Relaxed structures: MgMoO4

In MgMoO4, every Mo atom was replaced by Cr or W. Each began in the structure of MgMoO4, and the atoms and the lattice relaxed within its symmetry.

MgMoO4 (Cmcm), relaxed in optPBE-vdW (VASP):
{"group": "Cmcm", "cell": {"a": 5.802, "b": 8.681, "c": 6.407}, "sites": [["Mg", "4a", 0, 0, 0], ["Mo", "4c", 0, 0.3572, 0.75], ["O", "8f", 0, 0.2383, 0.5292], ["O", "8g", 0.2417, 0.0229, 0.25]]}

MgMoO4 (Cmcm), relaxed in SCAN (VASP):
{"group": "Cmcm", "cell": {"a": 5.72, "b": 8.559, "c": 6.285}, "sites": [["Mg", "4a", 0, 0, 0], ["Mo", "4c", 0, 0.3573, 0.75], ["O", "8f", 0, 0.2382, 0.5275], ["O", "8g", 0.2415, 0.022, 0.25]]}

MgMoO4 (Cmcm), relaxed in vdW-DF-cx (SIESTA):
{"group": "Cmcm", "cell": {"a": 5.787, "b": 8.599, "c": 6.393}, "sites": [["Mg", "4a", 0, 0, 0], ["Mo", "4c", 0, 0.3601, 0.75], ["O", "8f", 0, 0.2424, 0.5263], ["O", "8g", 0.2423, 0.0186, 0.25]]}

MgCrO4 (Cmcm), relaxed in optPBE-vdW (VASP):
{"group": "Cmcm", "cell": {"a": 5.55, "b": 8.397, "c": 6.403}, "sites": [["Cr", "4c", 0, 0.3595, 0.75], ["Mg", "4a", 0, 0, 0], ["O", "8f", 0, 0.2469, 0.5426], ["O", "8g", 0.2472, 0.026, 0.25]]}

MgCrO4 (Cmcm), relaxed in SCAN (VASP):
{"group": "Cmcm", "cell": {"a": 5.482, "b": 8.278, "c": 6.303}, "sites": [["Cr", "4c", 0, 0.3599, 0.75], ["Mg", "4a", 0, 0, 0], ["O", "8f", 0, 0.2465, 0.5405], ["O", "8g", 0.2461, 0.0251, 0.25]]}

MgCrO4 (Cmcm), relaxed in vdW-DF-cx (SIESTA):
{"group": "Cmcm", "cell": {"a": 5.526, "b": 8.321, "c": 6.412}, "sites": [["Cr", "4c", 0, 0.3624, 0.75], ["Mg", "4a", 0, 0, 0], ["O", "8f", 0, 0.251, 0.5422], ["O", "8g", 0.2483, 0.0221, 0.25]]}

MgWO4 (Cmcm), relaxed in optPBE-vdW (VASP):
{"group": "Cmcm", "cell": {"a": 5.841, "b": 8.707, "c": 6.428}, "sites": [["Mg", "4a", 0, 0, 0], ["O", "8f", 0, 0.2363, 0.5275], ["O", "8g", 0.2413, 0.0229, 0.25], ["W", "4c", 0, 0.3569, 0.75]]}

MgWO4 (Cmcm), relaxed in SCAN (VASP):
{"group": "Cmcm", "cell": {"a": 5.749, "b": 8.576, "c": 6.314}, "sites": [["Mg", "4a", 0, 0, 0], ["O", "8f", 0, 0.2365, 0.5262], ["O", "8g", 0.241, 0.0221, 0.25], ["W", "4c", 0, 0.357, 0.75]]}

MgWO4 (Cmcm), relaxed in vdW-DF-cx (SIESTA):
{"group": "Cmcm", "cell": {"a": 5.815, "b": 8.621, "c": 6.416}, "sites": [["Mg", "4a", 0, 0, 0], ["O", "8f", 0, 0.2404, 0.5256], ["O", "8g", 0.2424, 0.0194, 0.25], ["W", "4c", 0, 0.3592, 0.75]]}

MgCrO4 (Cmcm), held on the lattice of MgMoO4, relaxed in r2SCAN (VASP):
{"group": "Cmcm", "cell": {"a": 5.738, "b": 8.608, "c": 6.328}, "sites": [["Cr", "4c", 0, 0.3555, 0.75], ["Mg", "4a", 0, 0, 0], ["O", "8f", 0, 0.242, 0.5442], ["O", "8g", 0.2488, 0.4647, 0.75]]}

MgCrO4 (Cmcm), held on the lattice of MgMoO4, relaxed in PBEsol (VASP):
{"group": "Cmcm", "cell": {"a": 5.731, "b": 8.617, "c": 6.357}, "sites": [["Cr", "4c", 0, 0.3543, 0.75], ["Mg", "4a", 0, 0, 0], ["O", "8f", 0, 0.2417, 0.5463], ["O", "8g", 0.2479, 0.4628, 0.75]]}

MgCrO4 (Cmcm), held on the lattice of MgMoO4, relaxed in optPBE-vdW (VASP):
{"group": "Cmcm", "cell": {"a": 5.802, "b": 8.681, "c": 6.407}, "sites": [["Cr", "4c", 0, 0.3558, 0.75], ["Mg", "4a", 0, 0, 0], ["O", "8f", 0, 0.243, 0.5457], ["O", "8g", 0.2478, 0.4646, 0.75]]}

MgCrO4 (Cmcm), held on the lattice of MgMoO4, relaxed in SCAN (VASP):
{"group": "Cmcm", "cell": {"a": 5.719, "b": 8.562, "c": 6.286}, "sites": [["Cr", "4c", 0, 0.3567, 0.75], ["Mg", "4a", 0, 0, 0], ["O", "8f", 0, 0.2429, 0.5433], ["O", "8g", 0.2494, 0.4657, 0.75]]}

MgCrO4 (Cmcm), held on the lattice of MgMoO4, relaxed in vdW-DF-cx (SIESTA):
{"group": "Cmcm", "cell": {"a": 5.787, "b": 8.601, "c": 6.394}, "sites": [["Cr", "4c", 0, 0.3589, 0.75], ["Mg", "4a", 0, 0, 0], ["O", "8f", 0, 0.2473, 0.5448], ["O", "8g", 0.2466, 0.4682, 0.75]]}
